Ba2SbVO6 (P4/mmm)

The starting structure is that of BaTiO3 (Amm2), with Ti replaced by equal parts of Sb and V in one ordered arrangement.

The DFT code relaxed the cell in PBE, with the DFT code's soft PAW datasets, plane waves to 420 eV, Gaussian smearing of 0.1 eV. A copy was also relaxed with the machine-learned potential PET-OMat-S.

Computing times, on virtual CPUs of a shared Intel Xeon (Granite Rapids) server
Method | k-points | One run
PBE | 4×8×8 | 60 s on 1 CPU
r2SCAN | 4×8×8 | 3.2 min on 1 CPU
HSE06 | 2×5×5 | 4.1 min on 2 CPUs
PET-OMat-S | n/a | under 1 s on 1 CPU
One run is the wall time to compute the 10-atom cell from scratch, at fixed geometry with those k-points, plus any analysis of its bands, orbitals and charges, which differs between methods.

The density of states is a broadened average over interpolated bands, and can be 20% or more from the value at the Fermi level itself. Bulk Ba2SbVO6 was computed with parallel spins. At its relaxed geometry under PBE, the lower of two antiparallel starts ends within 15 meV per magnetic atom, so the true order is left open.

data_Ba2SbVO6
_symmetry_space_group_name_H-M 'P4/mmm'
_symmetry_Int_Tables_number 123
_cell_length_a 4.082
_cell_length_b 4.082
_cell_length_c 8.286
_cell_angle_alpha 90
_cell_angle_beta 90
_cell_angle_gamma 90
loop_
_atom_site_label
_atom_site_fract_x
_atom_site_fract_y
_atom_site_fract_z
O1 0 0.5 0
O2 0 0 0.2544
O3 0 0.5 0.5
V1 0 0 0.5
Sb1 0 0 0
Ba1 0.5 0.5 0.2672

Property | PBE | PET-OMat-S
Formation energy (eV/atom) | −2.277 | n/a
Spin moment per atom (μB) | 0.14 | n/a
Volume per atom (Å³) | 13.81 | 14.05
Bulk modulus (GPa) | n/a | 135
Density of states at E_F (states/eV per atom) | 0.27 | n/a

It has no band gap in PBE, and the states at the Fermi level are mainly V d and O p.

At 0 K, PET-OMat-S finds no imaginary vibration in a supercell of 40 atoms.